Relaxed structures: SnCd2F6

The Cd and Sn atoms of SnCd2F6 were arranged in different patterns on the sites that they share. All patterns used one cell of 18 atoms with 6 of these sites, and the atoms and the lattice relaxed.

SnCd2F6 (I4/mmm), relaxed in PBE (VASP):
{"group": "I4/mmm", "cell": {"a": 3.951, "c": 17.02}, "sites": [["Cd", "4e", 0, 0, 0.3294], ["F", "4d", 0, 0.5, 0.25], ["F", "8g", 0, 0.5, 0.0901], ["Sn", "2a", 0, 0, 0]]}
